Relaxed structures: Ba2LaNbO6

In Ba2LaNbO6, one Nb atom in 4 was replaced by Ir or Bi. All runs used one cell of 40 atoms, in which the atoms and the lattice relaxed.

Ir substituting for Nb in Ba2LaNbO6 (C2/m), 1 in 4, spin-polarized, relaxed in HSE06:
{"group": "C2/m", "cell": {"a": 12.266, "b": 12.144, "c": 10.464, "beta": 125.12}, "sites": [["Ba", "4i", 0.1176, 0, 0.2517], ["Ba", "4i", 0.1247, 0.5, 0.2507], ["Ba", "8j", 0.1186, 0.2472, 0.744], ["Ir", "2c", 0, 0, 0.5], ["La", "4f", 0.25, 0.25, 0.5], ["La", "4i", 0.2484, 0.5, 0.9942], ["Nb", "2d", 0, 0.5, 0.5], ["Nb", "4g", 0, 0.2499, 0], ["O", "4i", 0.1342, 0, 0.7203], ["O", "4i", 0.153, 0.5, 0.7256], ["O", "8j", 0.0898, 0.3848, 0.4559], ["O", "8j", 0.0919, 0.135, 0.958], ["O", "8j", 0.0934, 0.3664, 0.9619], ["O", "8j", 0.1008, 0.1158, 0.4731], ["O", "8j", 0.1489, 0.2488, 0.226]]}

Ir substituting for Nb in Ba2LaNbO6 (C2/m), 1 in 4, spin-polarized, relaxed in PBEsol:
{"group": "C2/m", "cell": {"a": 12.237, "b": 12.064, "c": 10.399, "beta": 125.06}, "sites": [["Ba", "4i", 0.1169, 0, 0.2512], ["Ba", "4i", 0.1245, 0.5, 0.2506], ["Ba", "8j", 0.1178, 0.2472, 0.7435], ["Ir", "2c", 0, 0, 0.5], ["La", "4f", 0.25, 0.25, 0.5], ["La", "4i", 0.2483, 0.5, 0.9941], ["Nb", "2d", 0, 0.5, 0.5], ["Nb", "4g", 0, 0.2499, 0], ["O", "4i", 0.1368, 0, 0.7228], ["O", "4i", 0.1562, 0.5, 0.7258], ["O", "8j", 0.0879, 0.384, 0.4518], ["O", "8j", 0.0905, 0.1343, 0.9544], ["O", "8j", 0.0909, 0.3673, 0.9572], ["O", "8j", 0.1005, 0.1165, 0.4721], ["O", "8j", 0.1522, 0.2483, 0.2265]]}

Ir substituting for Nb in Ba2LaNbO6 (C2/m), 1 in 4, spin-polarized, relaxed in r2SCAN:
{"group": "C2/m", "cell": {"a": 12.317, "b": 12.17, "c": 10.497, "beta": 125.18}, "sites": [["Ba", "4i", 0.1178, 0, 0.2517], ["Ba", "4i", 0.1254, 0.5, 0.2507], ["Ba", "8j", 0.1189, 0.2473, 0.7441], ["Ir", "2c", 0, 0, 0.5], ["La", "4f", 0.25, 0.25, 0.5], ["La", "4i", 0.2483, 0.5, 0.9941], ["Nb", "2d", 0, 0.5, 0.5], ["Nb", "4g", 0, 0.2498, 0], ["O", "4i", 0.1342, 0, 0.7214], ["O", "4i", 0.1536, 0.5, 0.7258], ["O", "8j", 0.0896, 0.3846, 0.4555], ["O", "8j", 0.0921, 0.1348, 0.958], ["O", "8j", 0.0932, 0.3666, 0.9617], ["O", "8j", 0.1015, 0.116, 0.4742], ["O", "8j", 0.1492, 0.2485, 0.2264]]}

Bi substituting for Nb in Ba2LaNbO6 (C2/m), 1 in 4, relaxed in HSE06:
{"group": "C2/m", "cell": {"a": 12.336, "b": 12.213, "c": 10.542, "beta": 125.07}, "sites": [["Ba", "4i", 0.1157, 0.5, 0.2473], ["Ba", "4i", 0.1204, 0, 0.2424], ["Ba", "8j", 0.1216, 0.2532, 0.7505], ["Bi", "2c", 0, 0, 0.5], ["La", "4f", 0.25, 0.25, 0.5], ["La", "4i", 0.2498, 0.5, 0.0008], ["Nb", "2d", 0, 0.5, 0.5], ["Nb", "4g", 0, 0.2502, 0], ["O", "4i", 0.1474, 0.5, 0.7264], ["O", "4i", 0.1583, 0, 0.734], ["O", "8j", 0.0918, 0.3648, 0.9587], ["O", "8j", 0.0926, 0.3851, 0.4611], ["O", "8j", 0.0933, 0.1196, 0.4537], ["O", "8j", 0.094, 0.1345, 0.9633], ["O", "8j", 0.1482, 0.2502, 0.2249]]}

Bi substituting for Nb in Ba2LaNbO6 (C2/m), 1 in 4, relaxed in PBEsol:
{"group": "C2/m", "cell": {"a": 12.315, "b": 12.143, "c": 10.485, "beta": 125.04}, "sites": [["Ba", "4i", 0.1149, 0.5, 0.2474], ["Ba", "4i", 0.1191, 0, 0.2409], ["Ba", "8j", 0.1214, 0.2534, 0.7507], ["Bi", "2c", 0, 0, 0.5], ["La", "4f", 0.25, 0.25, 0.5], ["La", "4i", 0.2494, 0.5, 0.0001], ["Nb", "2d", 0, 0.5, 0.5], ["Nb", "4g", 0, 0.2503, 0], ["O", "4i", 0.1507, 0.5, 0.727], ["O", "4i", 0.1618, 0, 0.7362], ["O", "8j", 0.0903, 0.3656, 0.9551], ["O", "8j", 0.0906, 0.3842, 0.457], ["O", "8j", 0.0924, 0.121, 0.4501], ["O", "8j", 0.0929, 0.1337, 0.9605], ["O", "8j", 0.151, 0.2499, 0.2256]]}

Bi substituting for Nb in Ba2LaNbO6 (C2/m), 1 in 4, relaxed in r2SCAN:
{"group": "C2/m", "cell": {"a": 12.393, "b": 12.241, "c": 10.579, "beta": 125.14}, "sites": [["Ba", "4i", 0.1162, 0.5, 0.2474], ["Ba", "4i", 0.1205, 0, 0.2424], ["Ba", "8j", 0.1221, 0.253, 0.7505], ["Bi", "2c", 0, 0, 0.5], ["La", "4f", 0.25, 0.25, 0.5], ["La", "4i", 0.2496, 0.5, 0.0002], ["Nb", "2d", 0, 0.5, 0.5], ["Nb", "4g", 0, 0.2502, 0], ["O", "4i", 0.1479, 0.5, 0.7267], ["O", "4i", 0.1585, 0, 0.735], ["O", "8j", 0.0919, 0.3651, 0.9587], ["O", "8j", 0.0925, 0.3848, 0.4609], ["O", "8j", 0.0938, 0.12, 0.4541], ["O", "8j", 0.0942, 0.1343, 0.9634], ["O", "8j", 0.1484, 0.2501, 0.2254]]}
